Computed properties of RuRh3 (Pmmm)

This crystal was derived from RuIr3 (Pmmm) by replacing Ir by Rh.

The geometry is from r2SCAN (VASP, 450 eV cutoff) under symmetry constraints. Values from the machine-learned potential PET-OMAD-S follow a separate relaxation.

Computing times, on virtual CPUs of a shared Intel Xeon server
Method | k-points | One run
r2SCAN (VASP) | 14×10×7 | 3.1 min on 1 CPU
rSCAN (VASP) | 14×10×7 | 2.4 min on 1 CPU
HSE06 (VASP) | 12×8×6 | 52 min on 16 CPUs
PET-OMAD-S | n/a | under 1 s on 1 CPU
One run is the wall time to compute the 4-atom cell from scratch, at fixed geometry with those k-points, plus any analysis of its bands, orbitals and charges, which differs between methods. HSE06 (VASP) takes its exact exchange from every second k-point along each axis.

The thermal expansion is from quasi-harmonic theory to first order, for the perfect crystal. Against 74 measured crystals, r2SCAN's mean coefficient was typically 10% off, and one time in ten 30% or more. PBEsol's was no worse, at 9% and 21%. The phonons were computed in supercells, with k-meshes of their own and a smearing of 0.3 eV. The learned potential's expansion is only a rough guide: typically 10% off PBEsol's, and at times a third or more. A metal's electrons add a small part, which the learned potential leaves out. The heat capacity is that of harmonic phonons and any free electrons at the static lattice, with the work of expansion. Against 65 measured crystals, the heat capacity in r2SCAN or PBEsol was typically 1.5% off, and one time in ten 5% or more.

Formation energy (eV/atom): r2SCAN gives 0.019, PET-OMAD-S gives 0.027
Volume per atom (Å³): r2SCAN gives 13.71, PET-OMAD-S gives 13.44
Mean linear thermal expansion coefficient at 300 K (10⁻⁶/K): r2SCAN gives 7.91, PET-OMAD-S gives 7.96
Heat capacity at constant pressure at 300 K (J/(K·mol of atoms)): r2SCAN gives 24.7, PET-OMAD-S gives 23.8

It has no band gap in r2SCAN, and the states at the Fermi level are mainly Rh d and Ru d. It has none in HSE06 either. Local-orbital vdW-DF2 in the program SIESTA disagrees on the volume per atom, giving 15.35 Å³.

At 0 K, r2SCAN finds no imaginary vibration at the zone centre.

The crystal is orthorhombic (Pmmm). Its primitive cell in POSCAR format:
RuRh3
1.0
2.6834 0 0
0 3.8051 0
0 0 5.3705
Ru Rh
1 3
Direct
0 0 0
0 0 0.5
0.5 0.5 0.2461
0.5 0.5 0.7539